Relaxed structures: Ti5Si3C

One point defect at a time was put into Ti5Si3C: Si-on-C antisite; C-on-Si antisite. The perfect cell has 36 atoms. Its lattice was held, and the atoms relaxed.

A neutral Si-on-C antisite in Ti5Si3C (P63/mcm), 36-atom cell, relaxed in PBEsol (Quantum ESPRESSO):
{"group": "P-31m", "cell": {"a": 7.407, "c": 10.207}, "sites": [["C", "1b", 0, 0, 0.5], ["C", "2e", 0, 0, 0.2429], ["Si", "1a", 0, 0, 0], ["Si", "6k", 0, 0.3983, 0.8771], ["Si", "6k", 0, 0.4073, 0.3781], ["Ti", "2c", "1/3", "2/3", 0], ["Ti", "2d", "1/3", "2/3", 0.5], ["Ti", "4h", "1/3", "2/3", 0.2499], ["Ti", "6k", 0, 0.2314, 0.6239], ["Ti", "6k", 0, 0.2549, 0.1393]]}

A neutral C-on-Si antisite in Ti5Si3C (P63/mcm), 36-atom cell, relaxed in PBEsol (Quantum ESPRESSO):
{"group": "Amm2", "cell": {"a": 10.207, "b": 12.83, "c": 7.407}, "sites": [["C", "2a", 0, 0, 0.3821], ["C", "4c", 0.1247, 0, 0.9998], ["C", "4c", 0.3741, 0, 0.0033], ["Si", "2b", 0.5, 0, 0.4093], ["Si", "4c", 0.2688, 0, 0.5989], ["Si", "4d", 0, 0.2047, 0.7979], ["Si", "4e", 0.5, 0.202, 0.7962], ["Si", "8f", 0.2403, 0.2054, 0.2018], ["Ti", "2a", 0, 0, 0.7674], ["Ti", "2b", 0.5, 0, 0.7701], ["Ti", "4c", 0.2478, 0, 0.2342], ["Ti", "4d", 0, 0.1107, 0.1271], ["Ti", "4e", 0.5, 0.1158, 0.1172], ["Ti", "8f", 0.1209, 0.1489, 0.4951], ["Ti", "8f", 0.2498, 0.116, 0.8854], ["Ti", "8f", 0.3731, 0.1703, 0.4982]]}
